Relaxed structures: Li4Cl3Br

In Li4Cl3Br, one Li atom in 32 (next to 6 Cl) was replaced by Mg or Pb. All runs used one cell of 64 atoms, in which the atoms and the lattice relaxed.

Li4Cl3Br (Pm-3m), relaxed in r2SCAN (VASP):
{"group": "Pm-3m", "cell": {"a": 5.188}, "sites": [["Br", "1b", 0.5, 0.5, 0.5], ["Cl", "3d", 0, 0, 0.5], ["Li", "1a", 0, 0, 0], ["Li", "3c", 0, 0.5, 0.5]]}

Mg substituting for Li (next to 6 Cl) in Li4Cl3Br (Pm-3m), 1 in 32, spin-polarized, relaxed in r2SCAN (VASP):
{"group": "Pm-3m", "cell": {"a": 10.447}, "sites": [["Br", "8g", 0.2497, 0.2497, 0.2497], ["Cl", "6e", 0, 0, 0.267], ["Cl", "6f", 0.2515, 0.5, 0.5], ["Cl", "12h", 0, 0.2538, 0.5], ["Li", "1b", 0.5, 0.5, 0.5], ["Li", "3c", 0, 0.5, 0.5], ["Li", "3d", 0, 0, 0.5], ["Li", "12i", 0, 0.2549, 0.2549], ["Li", "12j", 0.2514, 0.2514, 0.5], ["Mg", "1a", 0, 0, 0]]}

Mg substituting for Li (next to 6 Cl) in Li4Cl3Br (Pm-3m), 1 in 32, spin-polarized, relaxed in PBEsol (VASP):
{"group": "Pm-3m", "cell": {"a": 10.386}, "sites": [["Br", "8g", 0.2497, 0.2497, 0.2497], ["Cl", "6e", 0, 0, 0.2658], ["Cl", "6f", 0.2512, 0.5, 0.5], ["Cl", "12h", 0, 0.2534, 0.5], ["Li", "1b", 0.5, 0.5, 0.5], ["Li", "3c", 0, 0.5, 0.5], ["Li", "3d", 0, 0, 0.5], ["Li", "12i", 0, 0.2549, 0.2549], ["Li", "12j", 0.2509, 0.2509, 0.5], ["Mg", "1a", 0, 0, 0]]}

Mg substituting for Li (next to 6 Cl) in Li4Cl3Br (Pm-3m), 1 in 32, spin-polarized, relaxed in LDA (GPAW):
{"group": "Pm-3m", "cell": {"a": 10.224}, "sites": [["Br", "8g", 0.2497, 0.2497, 0.2497], ["Cl", "6e", 0, 0, 0.2654], ["Cl", "6f", 0.251, 0.5, 0.5], ["Cl", "12h", 0, 0.2531, 0.5], ["Li", "1b", 0.5, 0.5, 0.5], ["Li", "3c", 0, 0.5, 0.5], ["Li", "3d", 0, 0, 0.5], ["Li", "12i", 0, 0.2544, 0.2544], ["Li", "12j", 0.2507, 0.2507, 0.5], ["Mg", "1a", 0, 0, 0]]}

Pb substituting for Li (next to 6 Cl) in Li4Cl3Br (Pm-3m), 1 in 32, spin-polarized, relaxed in r2SCAN (VASP):
{"group": "Pm-3m", "cell": {"a": 10.524}, "sites": [["Br", "8g", 0.2492, 0.2492, 0.2492], ["Cl", "6e", 0, 0, 0.281], ["Cl", "6f", 0.2524, 0.5, 0.5], ["Cl", "12h", 0, 0.2569, 0.5], ["Li", "1b", 0.5, 0.5, 0.5], ["Li", "3c", 0, 0.5, 0.5], ["Li", "3d", 0, 0, 0.5], ["Li", "12i", 0, 0.2587, 0.2587], ["Li", "12j", 0.2514, 0.2514, 0.5], ["Pb", "1a", 0, 0, 0]]}

Pb substituting for Li (next to 6 Cl) in Li4Cl3Br (Pm-3m), 1 in 32, spin-polarized, relaxed in PBEsol (VASP):
{"group": "Pm-3m", "cell": {"a": 10.454}, "sites": [["Br", "8g", 0.2493, 0.2493, 0.2493], ["Cl", "6e", 0, 0, 0.2794], ["Cl", "6f", 0.2521, 0.5, 0.5], ["Cl", "12h", 0, 0.256, 0.5], ["Li", "1b", 0.5, 0.5, 0.5], ["Li", "3c", 0, 0.5, 0.5], ["Li", "3d", 0, 0, 0.5], ["Li", "12i", 0, 0.2582, 0.2582], ["Li", "12j", 0.2515, 0.2515, 0.5], ["Pb", "1a", 0, 0, 0]]}

Pb substituting for Li (next to 6 Cl) in Li4Cl3Br (Pm-3m), 1 in 32, spin-polarized, relaxed in LDA (GPAW):
{"group": "Pm-3m", "cell": {"a": 10.288}, "sites": [["Br", "8g", 0.2492, 0.2492, 0.2492], ["Cl", "6e", 0, 0, 0.279], ["Cl", "6f", 0.2517, 0.5, 0.5], ["Cl", "12h", 0, 0.2554, 0.5], ["Li", "1b", 0.5, 0.5, 0.5], ["Li", "3c", 0, 0.5, 0.5], ["Li", "3d", 0, 0, 0.5], ["Li", "12i", 0, 0.2578, 0.2578], ["Li", "12j", 0.2509, 0.2509, 0.5], ["Pb", "1a", 0, 0, 0]]}
